Relaxed structures: Ge

The amount of Li in Ge was varied, by putting it in place of one Ge atom (site 2 of 2) in cells of 72, 32 and 8 atoms. In each cell the atoms and the lattice relaxed.

Ge (P63/mmc), relaxed in BEEF-vdW (VASP):
{"group": "P6_3/mmc", "cell": {"a": 4.094, "c": 13.421}, "sites": [["Ge", "4e", 0, 0, 0.0932], ["Ge", "4f", "1/3", "2/3", 0.1558]]}

Ge (P63/mmc), relaxed in WC (Quantum ESPRESSO):
{"group": "P6_3/mmc", "cell": {"a": 4.009, "c": 13.136}, "sites": [["Ge", "4e", 0, 0, 0.0932], ["Ge", "4f", "1/3", "2/3", 0.1558]]}

Li substituting for Ge (site 2 of 2) in Ge (P63/mmc), 1.39% Li, relaxed in r2SCAN (our DFT code):
{"group": "P3m1", "cell": {"a": 11.991, "c": 13.197}, "sites": [["Ge", "1a", 0, 0, 0.3394], ["Ge", "1b", "1/3", "2/3", 0.1566], ["Ge", "1b", "1/3", "2/3", 0.3442], ["Ge", "1c", "2/3", "1/3", 0.1566], ["Ge", "1c", "2/3", "1/3", 0.3445], ["Ge", "3d", 0.1111, 0.2222, 0.6564], ["Ge", "3d", 0.1111, 0.5555, 0.6559], ["Ge", "3d", 0.1111, 0.2222, 0.8436], ["Ge", "3d", 0.1116, 0.5558, 0.8441], ["Ge", "3d", 0.2173, 0.1087, 0.4101], ["Ge", "3d", 0.2199, 0.1099, 0.0893], ["Ge", "3d", 0.2219, 0.4438, 0.9077], ["Ge", "3d", 0.2219, 0.4439, 0.4062], ["Ge", "3d", 0.222, 0.444, 0.5925], ["Ge", "3d", 0.222, 0.4441, 0.094], ["Ge", "3d", 0.2241, 0.1121, 0.5947], ["Ge", "3d", 0.2244, 0.1122, 0.906], ["Ge", "3d", 0.4464, 0.2232, 0.6561], ["Ge", "3d", 0.4469, 0.2234, 0.8428], ["Ge", "3d", 0.555, 0.11, 0.4056], ["Ge", "3d", 0.5555, 0.1109, 0.9081], ["Ge", "3d", 0.5555, 0.111, 0.5916], ["Ge", "3d", 0.5555, 0.1111, 0.0937], ["Ge", "6e", 0.3309, 0.0009, 0.1562], ["Ge", "6e", 0.3315, 0.001, 0.3441], ["Li", "1a", 0, 0, 0.1614]]}

Li substituting for Ge (site 2 of 2) in Ge (P63/mmc), 1.39% Li, relaxed in PBEsol (GPAW):
{"group": "P3m1", "cell": {"a": 12.01, "c": 13.212}, "sites": [["Ge", "1a", 0, 0, 0.3386], ["Ge", "1b", "1/3", "2/3", 0.1566], ["Ge", "1b", "1/3", "2/3", 0.3442], ["Ge", "1c", "2/3", "1/3", 0.1567], ["Ge", "1c", "2/3", "1/3", 0.3446], ["Ge", "3d", 0.1111, 0.2222, 0.8435], ["Ge", "3d", 0.1111, 0.5555, 0.6559], ["Ge", "3d", 0.1111, 0.2222, 0.6563], ["Ge", "3d", 0.1117, 0.5558, 0.8442], ["Ge", "3d", 0.2171, 0.1085, 0.4104], ["Ge", "3d", 0.2177, 0.1088, 0.0894], ["Ge", "3d", 0.2218, 0.4436, 0.9078], ["Ge", "3d", 0.2219, 0.4438, 0.4061], ["Ge", "3d", 0.222, 0.4439, 0.0942], ["Ge", "3d", 0.222, 0.444, 0.5924], ["Ge", "3d", 0.2244, 0.1122, 0.595], ["Ge", "3d", 0.2247, 0.1123, 0.9059], ["Ge", "3d", 0.4468, 0.2234, 0.6562], ["Ge", "3d", 0.4472, 0.2236, 0.8429], ["Ge", "3d", 0.5549, 0.1098, 0.4053], ["Ge", "3d", 0.5554, 0.1107, 0.9085], ["Ge", "3d", 0.5554, 0.1109, 0.5913], ["Ge", "3d", 0.5554, 0.1109, 0.0941], ["Ge", "6e", 0.3307, 0.0012, 0.156], ["Ge", "6e", 0.3313, 0.001, 0.344], ["Li", "1a", 0, 0, 0.1614]]}

Li substituting for Ge (site 2 of 2) in Ge (P63/mmc), 1.39% Li, relaxed in rev-vdW-DF2 (CP2K):
{"group": "P3m1", "cell": {"a": 12.198, "c": 13.446}, "sites": [["Ge", "1a", 0, 0, 0.3369], ["Ge", "1b", "1/3", "2/3", 0.1567], ["Ge", "1b", "1/3", "2/3", 0.3442], ["Ge", "1c", "2/3", "1/3", 0.1566], ["Ge", "1c", "2/3", "1/3", 0.3445], ["Ge", "3d", 0.111, 0.222, 0.8436], ["Ge", "3d", 0.1111, 0.5555, 0.6562], ["Ge", "3d", 0.1111, 0.2223, 0.6566], ["Ge", "3d", 0.1118, 0.5559, 0.8442], ["Ge", "3d", 0.216, 0.108, 0.0899], ["Ge", "3d", 0.2167, 0.1083, 0.4103], ["Ge", "3d", 0.2217, 0.4435, 0.908], ["Ge", "3d", 0.2219, 0.4438, 0.4062], ["Ge", "3d", 0.222, 0.444, 0.0942], ["Ge", "3d", 0.222, 0.4441, 0.5922], ["Ge", "3d", 0.2242, 0.1121, 0.5944], ["Ge", "3d", 0.2247, 0.1123, 0.9067], ["Ge", "3d", 0.4466, 0.2233, 0.6564], ["Ge", "3d", 0.447, 0.2235, 0.8428], ["Ge", "3d", 0.5549, 0.1099, 0.4055], ["Ge", "3d", 0.5554, 0.1107, 0.9084], ["Ge", "3d", 0.5554, 0.1108, 0.5911], ["Ge", "3d", 0.5555, 0.1111, 0.0938], ["Ge", "6e", 0.3307, 0.0013, 0.1558], ["Ge", "6e", 0.3313, 0.0011, 0.3438], ["Li", "1a", 0, 0, 0.1613]]}

Li substituting for Ge (site 2 of 2) in Ge (P63/mmc), 3.12% Li, relaxed in r2SCAN (our DFT code) (doubtful: the k-mesh, or the interpolation on it, may be too coarse):
{"group": "P3m1", "cell": {"a": 7.99, "c": 13.227}, "sites": [["Ge", "1a", 0, 0, 0.355], ["Ge", "1b", "1/3", "2/3", 0.0949], ["Ge", "1b", "1/3", "2/3", 0.404], ["Ge", "1b", "1/3", "2/3", 0.5905], ["Ge", "1b", "1/3", "2/3", 0.9077], ["Ge", "1c", "2/3", "1/3", 0.658], ["Ge", "1c", "2/3", "1/3", 0.8438], ["Ge", "3d", 0.1667, 0.3335, 0.8433], ["Ge", "3d", 0.1669, 0.3338, 0.6553], ["Ge", "3d", 0.3208, 0.1604, 0.0915], ["Ge", "3d", 0.3347, 0.1674, 0.9073], ["Ge", "3d", 0.3352, 0.1676, 0.4075], ["Ge", "3d", 0.3353, 0.1677, 0.5936], ["Ge", "3d", 0.5003, 0.0007, 0.341], ["Ge", "3d", 0.5028, 0.0055, 0.1519], ["Li", "1a", 0, 0, 0.1719]]}

Li substituting for Ge (site 2 of 2) in Ge (P63/mmc), 3.12% Li, relaxed in PBEsol (GPAW) (doubtful: the k-mesh, or the interpolation on it, may be too coarse):
{"group": "P3m1", "cell": {"a": 7.992, "c": 13.265}, "sites": [["Ge", "1a", 0, 0, 0.3569], ["Ge", "1b", "1/3", "2/3", 0.0956], ["Ge", "1b", "1/3", "2/3", 0.4031], ["Ge", "1b", "1/3", "2/3", 0.5894], ["Ge", "1b", "1/3", "2/3", 0.9084], ["Ge", "1c", "2/3", "1/3", 0.6599], ["Ge", "1c", "2/3", "1/3", 0.8453], ["Ge", "3d", 0.167, 0.3339, 0.8427], ["Ge", "3d", 0.167, 0.3339, 0.655], ["Ge", "3d", 0.3145, 0.1573, 0.0914], ["Ge", "3d", 0.3339, 0.1669, 0.9074], ["Ge", "3d", 0.3362, 0.1681, 0.4079], ["Ge", "3d", 0.3364, 0.1682, 0.5937], ["Ge", "3d", 0.5005, 0.0009, 0.3397], ["Ge", "3d", 0.5037, 0.0074, 0.1507], ["Li", "1a", 0, 0, 0.1763]]}

Li substituting for Ge (site 2 of 2) in Ge (P63/mmc), 3.12% Li, relaxed in HSE06 (our DFT code) (doubtful: the k-mesh, or the interpolation on it, may be too coarse):
{"group": "P3m1", "cell": {"a": 8.014, "c": 13.287}, "sites": [["Ge", "1a", 0, 0, 0.3417], ["Ge", "1b", "1/3", "2/3", 0.0941], ["Ge", "1b", "1/3", "2/3", 0.4056], ["Ge", "1b", "1/3", "2/3", 0.5922], ["Ge", "1b", "1/3", "2/3", 0.9079], ["Ge", "1c", "2/3", "1/3", 0.6539], ["Ge", "1c", "2/3", "1/3", 0.8388], ["Ge", "3d", 0.0005, 0.5003, 0.159], ["Ge", "3d", 0.1669, 0.3338, 0.6558], ["Ge", "3d", 0.1671, 0.3341, 0.8438], ["Ge", "3d", 0.327, 0.1635, 0.4086], ["Ge", "3d", 0.334, 0.167, 0.5941], ["Ge", "3d", 0.3366, 0.1683, 0.9048], ["Ge", "3d", 0.3436, 0.1718, 0.0882], ["Ge", "3d", 0.5016, 0.0033, 0.3471], ["Li", "1a", 0, 0, 0.1611]]}

Li substituting for Ge (site 2 of 2) in Ge (P63/mmc), 3.12% Li, relaxed in rev-vdW-DF2 (CP2K) (doubtful: the k-mesh, or the interpolation on it, may be too coarse):
{"group": "P3m1", "cell": {"a": 8.105, "c": 13.49}, "sites": [["Ge", "1a", 0, 0, 0.3486], ["Ge", "1b", "1/3", "2/3", 0.0967], ["Ge", "1b", "1/3", "2/3", 0.4031], ["Ge", "1b", "1/3", "2/3", 0.5892], ["Ge", "1b", "1/3", "2/3", 0.9095], ["Ge", "1c", "2/3", "1/3", 0.6592], ["Ge", "1c", "2/3", "1/3", 0.8447], ["Ge", "3d", 0.167, 0.334, 0.6556], ["Ge", "3d", 0.167, 0.334, 0.8432], ["Ge", "3d", 0.3142, 0.1571, 0.0915], ["Ge", "3d", 0.3322, 0.1661, 0.4084], ["Ge", "3d", 0.3345, 0.1672, 0.9076], ["Ge", "3d", 0.3362, 0.1681, 0.5936], ["Ge", "3d", 0.5012, 0.0023, 0.3409], ["Ge", "3d", 0.5038, 0.0077, 0.1516], ["Li", "1a", 0, 0, 0.1721]]}

Li substituting for Ge (site 2 of 2) in Ge (P63/mmc), 12.5% Li, relaxed in r2SCAN (our DFT code):
8
Lattice="3.8925 0 0 -1.9462 3.371 0 0 0 14.4557" pbc="T T T"
Ge 0 0 0.865
Li 0 2.247 2.568
Ge 0 2.247 5.16
Ge 0 0 6.173
Ge 0 0 8.63
Ge 1.946 1.124 9.524
Ge 1.946 1.124 11.995
Ge 0 0 12.908

Li substituting for Ge (site 2 of 2) in Ge (P63/mmc), 12.5% Li, relaxed in PBEsol (GPAW):
8
Lattice="3.8316 0 0 -1.9158 3.3183 0 0 0 14.7733" pbc="T T T"
Ge 0 0 0.898
Li 0 2.212 2.616
Ge 0 2.212 5.206
Ge 0 0 6.334
Ge 0 0 8.788
Ge 1.916 1.106 9.781
Ge 1.916 1.106 12.226
Ge 0 0 13.244

Li substituting for Ge (site 2 of 2) in Ge (P63/mmc), 12.5% Li, relaxed in BEEF-vdW (VASP):
8
Lattice="3.9767 0 0 -1.9884 3.444 0 0 0 14.6308" pbc="T T T"
Ge 0 0 0.926
Li 0 2.296 2.592
Ge 0 2.296 5.18
Ge 0 0 6.214
Ge 0 0 8.724
Ge 1.988 1.148 9.634
Ge 1.988 1.148 12.162
Ge 0 0 13.093

Li substituting for Ge (site 2 of 2) in Ge (P63/mmc), 12.5% Li, relaxed in WC (Quantum ESPRESSO):
8
Lattice="3.8807 0 0 -1.9403 3.3608 0 0 0 14.4636" pbc="T T T"
Ge 0 0 0.874
Li 0 2.241 2.572
Ge 0 2.241 5.153
Ge 0 0 6.174
Ge 0 0 8.627
Ge 1.94 1.12 9.532
Ge 1.94 1.12 12
Ge 0 0 12.923

Li substituting for Ge (site 2 of 2) in Ge (P63/mmc), 12.5% Li, relaxed in rev-vdW-DF2 (CP2K):
8
Lattice="3.951 0 0 -1.9755 3.4217 0 0 0 14.6541" pbc="T T T"
Ge 0 0 0.907
Li 0 2.281 2.603
Ge 0 2.281 5.194
Ge 0 0 6.241
Ge 0 0 8.741
Ge 1.976 1.141 9.654
Ge 1.976 1.141 12.171
Ge 0 0 13.106
